Relaxed structures: K2TaNbO6

Biaxial strain was applied to K2TaNbO6 in the (0001) plane. Positive strain is tensile. Indices refer to the conventional cell of the ordered crystal (R3m). On the cubic axes of the simpler crystal in which Nb and Ta aren't told apart, (0001) is of the type {111}. The atoms and the rest of the lattice relaxed, so that the only stress is the imposed one.

K2TaNbO6 (R3m), relaxed in PBE (VASP):
{"group": "R3m", "cell": {"a": 5.715, "c": 14.037}, "sites": [["K", "3a", 0, 0, 0.4923], ["K", "3a", 0, 0, 0.9924], ["Nb", "3a", 0, 0, 0.2474], ["O", "9b", 0.0017, 0.5009, 0.4858], ["O", "9b", 0.0022, 0.5011, 0.9857], ["Ta", "3a", 0, 0, 0.747]]}

K2TaNbO6 (R3m), +0.75% biaxial strain in the (0001) plane, relaxed in PBE (VASP):
{"group": "R3m", "cell": {"a": 5.758, "c": 13.987}, "sites": [["K", "3a", 0, 0, 0.4925], ["K", "3a", 0, 0, 0.9927], ["Nb", "3a", 0, 0, 0.2481], ["O", "9b", 0.0029, 0.5015, 0.4855], ["O", "9b", 0.0034, 0.5017, 0.9854], ["Ta", "3a", 0, 0, 0.7476]]}

K2TaNbO6 (R3m), +1.5% biaxial strain in the (0001) plane, relaxed in PBE (VASP):
{"group": "R3m", "cell": {"a": 5.801, "c": 13.943}, "sites": [["K", "3a", 0, 0, 0.4928], ["K", "3a", 0, 0, 0.993], ["Nb", "3a", 0, 0, 0.2487], ["O", "9b", 0.0042, 0.5021, 0.4852], ["O", "9b", 0.0046, 0.5023, 0.9851], ["Ta", "3a", 0, 0, 0.7482]]}

K2TaNbO6 (R3m), +2.25% biaxial strain in the (0001) plane, relaxed in PBE (VASP):
{"group": "R3m", "cell": {"a": 5.844, "c": 13.905}, "sites": [["K", "3a", 0, 0, 0.4931], ["K", "3a", 0, 0, 0.9933], ["Nb", "3a", 0, 0, 0.2494], ["O", "9b", 0.0057, 0.5028, 0.4848], ["O", "9b", 0.006, 0.503, 0.9848], ["Ta", "3a", 0, 0, 0.7488]]}

K2TaNbO6 (R3m), +2.25% biaxial strain in the (0001) plane, other dimensions held, relaxed in PBE (VASP):
{"group": "R3m", "cell": {"a": 5.844, "c": 14.037}, "sites": [["K", "3a", 0, 0, 0.4934], ["K", "3a", 0, 0, 0.9937], ["Nb", "3a", 0, 0, 0.25], ["O", "9b", 0.0062, 0.5031, 0.4845], ["O", "9b", 0.0065, 0.5033, 0.9845], ["Ta", "3a", 0, 0, 0.7494]]}
